Relaxed structures: La2Pd3ZnSn4

In La2Pd3ZnSn4, one Pd atom in 9 (5-fold site) was replaced by Ag or Pt. All runs used one cell of 30 atoms, in which the atoms and the lattice relaxed.

La2Pd3ZnSn4 (C222), relaxed in PBEsol (our DFT code):
{"group": "C222", "cell": {"a": 6.354, "b": 6.366, "c": 10.962}, "sites": [["La", "4k", 0.25, 0.25, 0.7554], ["Pd", "2a", 0, 0, 0], ["Pd", "4k", 0.25, 0.25, 0.3692], ["Sn", "2c", 0, 0.5, 0.5], ["Sn", "2d", 0, 0, 0.5], ["Sn", "4k", 0.25, 0.25, 0.133], ["Zn", "2b", 0, 0.5, 0]]}

La2Pd3ZnSn4 (C222), relaxed in BEEF-vdW (VASP):
{"group": "C222", "cell": {"a": 6.425, "b": 6.429, "c": 11.455}, "sites": [["La", "4k", 0.25, 0.25, 0.7563], ["Pd", "2a", 0, 0, 0], ["Pd", "4k", 0.25, 0.25, 0.3646], ["Sn", "2c", 0, 0.5, 0.5], ["Sn", "2d", 0, 0, 0.5], ["Sn", "4k", 0.25, 0.25, 0.1341], ["Zn", "2b", 0, 0.5, 0]]}

Ag substituting for Pd (5-fold site) in La2Pd3ZnSn4 (C222), 1 in 9, relaxed in PBEsol (our DFT code):
30
Lattice="4.4955 4.4981 0 -8.9718 4.4788 0 0 0 11.0657" pbc="T T T"
Zn -2.41 2.228 0.015
Pd 0.028 4.645 0.015
Zn -6.556 6.742 0.015
Pd -4.498 8.824 0.015
Sn -6.726 4.487 1.455
Sn -2.239 4.483 1.455
Sn 2.251 4.495 1.489
La 0.003 2.246 2.622
La -4.493 2.247 2.713
La -4.473 6.724 2.713
Pd -6.744 4.488 4.052
Pd -2.222 4.482 4.052
Pd 2.251 4.495 4.077
Sn -0.001 0.017 5.523
Sn -2.221 2.246 5.514
Sn 2.227 2.246 5.514
Sn -4.483 4.485 5.486
Sn 0.007 4.475 5.523
Sn -2.235 6.734 5.501
Pd -4.477 2.239 6.929
Pd -4.489 6.731 6.929
Ag 0.003 2.246 7.213
La -6.739 4.494 8.347
La -2.226 4.476 8.347
La 2.251 4.495 8.42
Sn -4.54 2.29 9.51
Sn -4.426 6.68 9.51
Sn 0.003 2.246 9.863
Pd -4.483 4.485 11.045
Zn -2.235 6.734 11.057

Ag substituting for Pd (5-fold site) in La2Pd3ZnSn4 (C222), 1 in 9, relaxed in BEEF-vdW (VASP):
30
Lattice="4.5651 4.5699 0 -9.1124 4.5521 0 0 0 11.4692" pbc="T T T"
Zn -2.4 2.247 0.014
Pd 0.038 4.682 0.017
Zn -6.707 6.869 0.014
Pd -4.579 9.004 0.017
Sn -2.269 4.549 1.509
Sn -6.837 4.567 1.509
Sn 2.286 4.567 1.569
La -4.569 2.285 2.783
La 0.003 2.282 2.752
La -4.537 6.831 2.783
Pd -6.835 4.548 4.155
Pd -2.271 4.568 4.155
Pd 2.286 4.567 4.199
Sn -2.275 2.291 5.702
Sn -9.104 4.548 5.712
Sn -4.553 4.558 5.704
Sn -0.002 4.568 5.712
Sn -6.831 6.825 5.702
Sn -2.271 6.843 5.716
Pd -4.546 2.276 7.246
Pd -4.56 6.84 7.246
Ag 0.003 2.282 7.456
La -6.834 4.554 8.679
La -2.273 4.562 8.679
La 2.286 4.567 8.71
Sn -4.592 2.31 9.879
Sn -4.514 6.806 9.879
Sn 0.003 2.282 10.157
Pd -4.553 4.558 11.45
Zn -2.271 6.843 11.465

Ag substituting for Pd (5-fold site) in La2Pd3ZnSn4 (C222), 1 in 9, relaxed in r2SCAN (our DFT code):
30
Lattice="4.542 4.5455 0 -9.0593 4.5209 0 0 0 11.1501" pbc="T T T"
Zn -2.416 2.243 0.019
Pd 0.037 4.681 0.018
Zn -6.635 6.816 0.019
Pd -4.546 8.923 0.018
Sn -6.792 4.529 1.46
Sn -2.259 4.53 1.46
Sn 2.275 4.541 1.509
La 0.004 2.269 2.639
La -4.538 2.269 2.726
La -4.514 6.789 2.726
Pd -6.805 4.529 4.088
Pd -2.246 4.529 4.088
Pd 2.275 4.541 4.125
Sn -4.526 4.529 5.531
Sn -2.255 6.802 5.543
Sn 0.004 0.008 5.561
Sn -2.252 2.271 5.553
Sn 2.26 2.266 5.553
Sn 0.005 4.53 5.561
Pd -4.525 2.263 6.983
Pd -4.526 6.795 6.983
Ag 0.004 2.269 7.249
La -6.802 4.533 8.418
La -2.249 4.525 8.418
La 2.275 4.541 8.472
Sn -4.573 2.304 9.597
Sn -4.478 6.754 9.597
Sn 0.004 2.269 9.925
Pd -4.526 4.529 11.127
Zn -2.255 6.802 11.137

Ag substituting for Pd (5-fold site) in La2Pd3ZnSn4 (C222), 1 in 9, relaxed in HSE06 (our DFT code):
30
Lattice="4.5242 4.5267 0 -9.019 4.4974 0 0 0 11.2174" pbc="T T T"
Zn -2.401 2.24 0.019
Pd 0.03 4.654 0.018
Zn -6.608 6.774 0.019
Pd -4.515 8.887 0.018
Sn -6.758 4.503 1.49
Sn -2.251 4.512 1.49
Sn 2.267 4.522 1.523
La 0.005 2.258 2.663
La -4.515 2.255 2.753
La -4.495 6.759 2.753
Pd -6.773 4.506 4.115
Pd -2.236 4.509 4.115
Pd 2.267 4.522 4.14
Sn 0.002 0.009 5.589
Sn -2.241 2.259 5.583
Sn 2.25 2.258 5.583
Sn -4.505 4.507 5.569
Sn 0.008 4.508 5.589
Sn -2.243 6.771 5.581
Pd -4.503 2.247 7.027
Pd -4.507 6.767 7.027
Ag 0.005 2.258 7.297
La -6.769 4.509 8.457
La -2.24 4.505 8.457
La 2.267 4.522 8.517
Sn -4.55 2.291 9.642
Sn -4.459 6.723 9.642
Sn 0.005 2.258 9.97
Pd -4.505 4.507 11.195
Zn -2.243 6.771 11.204

Pt substituting for Pd (5-fold site) in La2Pd3ZnSn4 (C222), 1 in 9, relaxed in PBEsol (our DFT code):
30
Lattice="4.4967 4.4953 0 -8.983 4.4848 0 0 0 10.9912" pbc="T T T"
Zn -2.276 2.232 0.003
Pd -4.49 4.488 0
Pd 0.014 4.517 0.002
Zn -6.703 6.744 0.003
Zn -2.241 6.736 0.002
Pd -4.497 8.955 0.002
Sn -6.742 4.492 1.458
Sn -2.238 4.485 1.458
Sn 2.25 4.494 1.478
La -4.494 2.245 2.688
La 0.002 2.246 2.696
La -4.486 6.732 2.688
Pd -6.737 4.487 4.052
Pd -2.242 4.49 4.052
Pd 2.25 4.494 4.068
Sn -2.248 2.247 5.49
Sn -4.49 4.488 5.491
Sn 0.001 4.495 5.491
Sn -6.732 6.73 5.49
Sn -2.241 6.736 5.493
Sn -4.484 8.977 5.491
Pd -4.494 2.245 6.929
Pd -4.486 6.731 6.929
Pt 0.002 2.246 6.962
La -6.753 4.502 8.295
La -2.226 4.474 8.295
La 2.25 4.494 8.29
Sn -4.503 2.253 9.515
Sn -4.477 6.724 9.515
Sn 0.002 2.246 9.571

Pt substituting for Pd (5-fold site) in La2Pd3ZnSn4 (C222), 1 in 9, relaxed in BEEF-vdW (VASP):
30
Lattice="4.5447 4.543 0 -9.0869 4.5404 0 0 0 11.4574" pbc="T T T"
Zn -2.31 2.281 0.001
Pd -4.543 4.541 0.002
Pd -0.002 4.571 0.001
Zn -6.777 6.801 0.001
Zn -2.271 6.813 0.001
Pd -4.539 9.055 0.001
Sn -6.815 4.539 1.543
Sn -2.271 4.544 1.543
Sn 2.273 4.543 1.534
La -4.543 2.271 2.799
La 0 2.271 2.794
La -4.543 6.812 2.799
Pd -6.82 4.546 4.185
Pd -2.266 4.537 4.185
Pd 2.273 4.543 4.18
Sn -0.003 0.005 5.728
Sn -2.268 2.268 5.728
Sn 2.269 2.275 5.728
Sn -4.543 4.541 5.726
Sn 0.004 4.537 5.728
Sn -2.271 6.813 5.726
Pt 0 2.271 7.316
Pd -4.542 6.814 7.267
Pd 0.001 6.812 7.267
La -2.255 4.524 8.639
La -6.831 4.558 8.639
La 2.273 4.543 8.655
Sn -4.557 2.283 9.903
Sn -4.529 6.8 9.903
Sn 0 2.271 9.968

Pt substituting for Pd (5-fold site) in La2Pd3ZnSn4 (C222), 1 in 9, relaxed in r2SCAN (our DFT code):
30
Lattice="4.5466 4.5455 0 -9.0767 4.529 0 0 0 11.0495" pbc="T T T"
Zn -2.286 2.263 0.002
Pd -4.536 4.535 0
Pd 0.01 4.553 0
Zn -6.785 6.806 0.002
Zn -2.262 6.807 0
Pd -4.534 9.061 0
Sn -6.809 4.534 1.467
Sn -2.262 4.535 1.467
Sn 2.276 4.543 1.474
La -4.539 2.265 2.699
La 0.003 2.27 2.712
La -4.532 6.804 2.699
Pd -6.806 4.531 4.09
Pd -2.265 4.538 4.09
Pd 2.276 4.543 4.097
Sn -2.271 2.268 5.518
Sn -4.536 4.535 5.526
Sn 0.004 4.543 5.52
Sn -6.8 6.801 5.518
Sn -2.262 6.807 5.527
Sn -4.529 9.071 5.52
Pd -4.539 2.266 6.958
Pt 0.003 2.27 6.974
Pd -4.532 6.803 6.958
La -6.821 4.545 8.343
La -2.25 4.524 8.343
La 2.276 4.543 8.337
Sn -4.544 2.27 9.574
Sn 0.003 2.27 9.606
Sn -4.528 6.799 9.574

Pt substituting for Pd (5-fold site) in La2Pd3ZnSn4 (C222), 1 in 9, relaxed in HSE06 (our DFT code):
30
Lattice="4.5343 4.5333 0 -9.0534 4.5181 0 0 0 11.0672" pbc="T T T"
Pd 0.002 0.012 -0.001
Zn -2.254 2.264 0.002
Zn 2.259 2.264 0.002
Pd -4.524 4.523 0
Pd 0.003 4.516 -0.001
Zn -2.257 6.79 0
Sn -6.791 4.52 1.488
Sn -2.258 4.526 1.488
Sn 2.27 4.531 1.486
La -4.527 2.259 2.71
La 0.003 2.264 2.741
La -4.521 6.788 2.71
Pd -6.782 4.515 4.109
Pd -2.266 4.531 4.109
Pd 2.27 4.531 4.108
Sn -2.272 2.263 5.524
Sn -4.524 4.523 5.545
Sn 0.004 4.538 5.525
Sn -6.776 6.783 5.524
Sn -2.257 6.79 5.544
Sn -4.518 9.041 5.525
Pt 0.003 2.264 6.948
Pd -4.528 2.26 6.971
Pd -4.521 6.786 6.971
La -6.798 4.528 8.348
La -2.251 4.518 8.348
La 2.27 4.531 8.333
Sn 0.003 2.264 9.573
Sn -4.526 6.792 9.588
Sn 0.012 6.787 9.588
